Relaxed structures: Cs2AlF5

In Cs2AlF5, every Cs atom was replaced by Li, Na or K. Each began in the structure of Cs2AlF5, and the atoms and the lattice relaxed within its symmetry.

Cs2AlF5 (P4/mmm), relaxed in WC (Quantum ESPRESSO):
{"group": "P4/mmm", "cell": {"a": 6.54, "c": 3.84}, "sites": [["Al", "1a", 0, 0, 0], ["Cs", "2e", 0, 0.5, 0.5], ["F", "1b", 0, 0, 0.5], ["F", "4j", 0.195, 0.195, 0]]}

Cs2AlF5 (P4/mmm), relaxed in MS0 (VASP):
{"group": "P4/mmm", "cell": {"a": 6.621, "c": 3.85}, "sites": [["Al", "1a", 0, 0, 0], ["Cs", "2e", 0, 0.5, 0.5], ["F", "1b", 0, 0, 0.5], ["F", "4j", 0.1916, 0.1916, 0]]}

Cs2AlF5 (P4/mmm), relaxed in sX-LDA (VASP):
{"group": "P4/mmm", "cell": {"a": 6.397, "c": 3.711}, "sites": [["Al", "1a", 0, 0, 0], ["Cs", "2e", 0, 0.5, 0.5], ["F", "1b", 0, 0, 0.5], ["F", "4j", 0.1931, 0.1931, 0]]}

Cs2AlF5 (P4/mmm), relaxed in LDA (SIESTA):
{"group": "P4/mmm", "cell": {"a": 6.298, "c": 3.764}, "sites": [["Al", "1a", 0, 0, 0], ["Cs", "2e", 0, 0.5, 0.5], ["F", "1b", 0, 0, 0.5], ["F", "4j", 0.2012, 0.2012, 0]]}

Li2AlF5 (P4/mmm), unstable to distortion according to a learned potential, relaxed in PBEsol (VASP):
{"group": "P4/mmm", "cell": {"a": 5.281, "c": 3.515}, "sites": [["Al", "1a", 0, 0, 0], ["F", "1b", 0, 0, 0.5], ["F", "4j", 0.2389, 0.2389, 0], ["Li", "2e", 0, 0.5, 0.5]]}

Li2AlF5 (P4/mmm), unstable to distortion according to a learned potential, relaxed in r2SCAN (VASP):
{"group": "P4/mmm", "cell": {"a": 5.259, "c": 3.49}, "sites": [["Al", "1a", 0, 0, 0], ["F", "1b", 0, 0, 0.5], ["F", "4j", 0.2389, 0.2389, 0], ["Li", "2e", 0, 0.5, 0.5]]}

Li2AlF5 (P4/mmm), unstable to distortion according to a learned potential, relaxed in WC (Quantum ESPRESSO):
{"group": "P4/mmm", "cell": {"a": 5.326, "c": 3.53}, "sites": [["Al", "1a", 0, 0, 0], ["F", "1b", 0, 0, 0.5], ["F", "4j", 0.2375, 0.2375, 0], ["Li", "2e", 0, 0.5, 0.5]]}

Li2AlF5 (P4/mmm), unstable to distortion according to a learned potential, relaxed in MS0 (VASP):
{"group": "P4/mmm", "cell": {"a": 5.266, "c": 3.496}, "sites": [["Al", "1a", 0, 0, 0], ["F", "1b", 0, 0, 0.5], ["F", "4j", 0.2388, 0.2388, 0], ["Li", "2e", 0, 0.5, 0.5]]}

Li2AlF5 (P4/mmm), unstable to distortion according to a learned potential, relaxed in LDA (SIESTA):
{"group": "P4/mmm", "cell": {"a": 5.125, "c": 3.466}, "sites": [["Al", "1a", 0, 0, 0], ["F", "1b", 0, 0, 0.5], ["F", "4j", 0.2444, 0.2444, 0], ["Li", "2e", 0, 0.5, 0.5]]}

Na2AlF5 (P4/mmm), unstable to distortion according to a learned potential, relaxed in PBEsol (VASP):
{"group": "P4/mmm", "cell": {"a": 5.481, "c": 3.584}, "sites": [["Al", "1a", 0, 0, 0], ["F", "1b", 0, 0, 0.5], ["F", "4j", 0.2309, 0.2309, 0], ["Na", "2e", 0, 0.5, 0.5]]}

Na2AlF5 (P4/mmm), unstable to distortion according to a learned potential, relaxed in r2SCAN (VASP):
{"group": "P4/mmm", "cell": {"a": 5.43, "c": 3.552}, "sites": [["Al", "1a", 0, 0, 0], ["F", "1b", 0, 0, 0.5], ["F", "4j", 0.232, 0.232, 0], ["Na", "2e", 0, 0.5, 0.5]]}

Na2AlF5 (P4/mmm), unstable to distortion according to a learned potential, relaxed in WC (Quantum ESPRESSO):
{"group": "P4/mmm", "cell": {"a": 5.544, "c": 3.603}, "sites": [["Al", "1a", 0, 0, 0], ["F", "1b", 0, 0, 0.5], ["F", "4j", 0.2288, 0.2288, 0], ["Na", "2e", 0, 0.5, 0.5]]}

Na2AlF5 (P4/mmm), unstable to distortion according to a learned potential, relaxed in MS0 (VASP):
{"group": "P4/mmm", "cell": {"a": 5.452, "c": 3.556}, "sites": [["Al", "1a", 0, 0, 0], ["F", "1b", 0, 0, 0.5], ["F", "4j", 0.2314, 0.2314, 0], ["Na", "2e", 0, 0.5, 0.5]]}

Na2AlF5 (P4/mmm), unstable to distortion according to a learned potential, relaxed in sX-LDA (VASP):
{"group": "P4/mmm", "cell": {"a": 5.267, "c": 3.463}, "sites": [["Al", "1a", 0, 0, 0], ["F", "1b", 0, 0, 0.5], ["F", "4j", 0.233, 0.233, 0], ["Na", "2e", 0, 0.5, 0.5]]}

Na2AlF5 (P4/mmm), unstable to distortion according to a learned potential, relaxed in LDA (SIESTA):
{"group": "P4/mmm", "cell": {"a": 5.27, "c": 3.522}, "sites": [["Al", "1a", 0, 0, 0], ["F", "1b", 0, 0, 0.5], ["F", "4j", 0.2381, 0.2381, 0], ["Na", "2e", 0, 0.5, 0.5]]}

K2AlF5 (P4/mmm), relaxed in HSE06 (VASP):
{"group": "P4/mmm", "cell": {"a": 5.987, "c": 3.707}, "sites": [["Al", "1a", 0, 0, 0], ["F", "1b", 0, 0, 0.5], ["F", "4j", 0.2115, 0.2115, 0], ["K", "2e", 0, 0.5, 0.5]]}

K2AlF5 (P4/mmm), relaxed in WC (Quantum ESPRESSO):
{"group": "P4/mmm", "cell": {"a": 5.93, "c": 3.709}, "sites": [["Al", "1a", 0, 0, 0], ["F", "1b", 0, 0, 0.5], ["F", "4j", 0.2145, 0.2145, 0], ["K", "2e", 0, 0.5, 0.5]]}

K2AlF5 (P4/mmm), relaxed in MS0 (VASP):
{"group": "P4/mmm", "cell": {"a": 5.941, "c": 3.694}, "sites": [["Al", "1a", 0, 0, 0], ["F", "1b", 0, 0, 0.5], ["F", "4j", 0.2132, 0.2132, 0], ["K", "2e", 0, 0.5, 0.5]]}

K2AlF5 (P4/mmm), relaxed in sX-LDA (VASP):
{"group": "P4/mmm", "cell": {"a": 5.723, "c": 3.579}, "sites": [["Al", "1a", 0, 0, 0], ["F", "1b", 0, 0, 0.5], ["F", "4j", 0.2154, 0.2154, 0], ["K", "2e", 0, 0.5, 0.5]]}

K2AlF5 (P4/mmm), relaxed in LDA (SIESTA):
{"group": "P4/mmm", "cell": {"a": 5.662, "c": 3.639}, "sites": [["Al", "1a", 0, 0, 0], ["F", "1b", 0, 0, 0.5], ["F", "4j", 0.2228, 0.2228, 0], ["K", "2e", 0, 0.5, 0.5]]}
